Relaxed structures: PtPdGeSi

Films of PtPdGeSi with (100) faces were cut to different thicknesses. Each has the bulk's composition, and bare surfaces. Indices refer to the conventional cell of the ordered crystal (Pmn21). The in-plane lattice was held at the bulk's, and all atoms relaxed.

The (100) surface of PtPdGeSi (Pmn21), 3.6 Å film, relaxed in PBE (Quantum ESPRESSO):
8
Lattice="5.7395 0 0 0 6.1526 0 0 0 14.8045" pbc="T T F"
Ge 2.87 0 5.936
Si 0 3.076 6.233
Pt 1.419 1.538 7.402
Pd 4.282 1.538 7.402
Pd 1.457 4.614 7.402
Pt 4.321 4.614 7.402
Si 0 0 8.571
Ge 2.87 3.076 8.869

The (100) surface of PtPdGeSi (Pmn21), 5.4 Å film, relaxed in PBE (Quantum ESPRESSO):
12
Lattice="5.7395 0 0 0 6.1526 0 0 0 16.6091" pbc="T T F"
Ge 3.235 5.75 6.465
Pt 1.32 1.219 6.695
Pd 4.275 1.871 6.678
Si 0.385 3.413 6.7
Si 5.39 0.464 8.305
Ge 2.551 2.64 8.305
Pt 4.414 4.334 8.305
Pd 1.456 4.971 8.305
Pt 1.32 1.219 9.914
Pd 4.275 1.871 9.931
Si 0.385 3.413 9.909
Ge 3.235 5.75 10.144

The (100) surface of PtPdGeSi (Pmn21), 7.2 Å film, relaxed in PBE (Quantum ESPRESSO):
16
Lattice="5.7395 0 0 0 6.1526 0 0 0 18.4136" pbc="T T F"
Ge 3.249 5.718 6.351
Pt 1.349 1.227 6.714
Pd 4.264 1.858 6.697
Si 0.401 3.413 6.694
Pt 4.409 4.327 8.222
Si 5.406 0.485 8.282
Pd 1.439 4.961 8.289
Ge 2.537 2.62 8.36
Pd 4.3 1.885 10.124
Si 0.333 3.562 10.132
Ge 3.202 5.697 10.054
Pt 1.33 1.251 10.192
Si 5.338 0.337 11.72
Pt 4.391 4.303 11.7
Pd 1.475 4.934 11.717
Ge 2.49 2.642 12.062
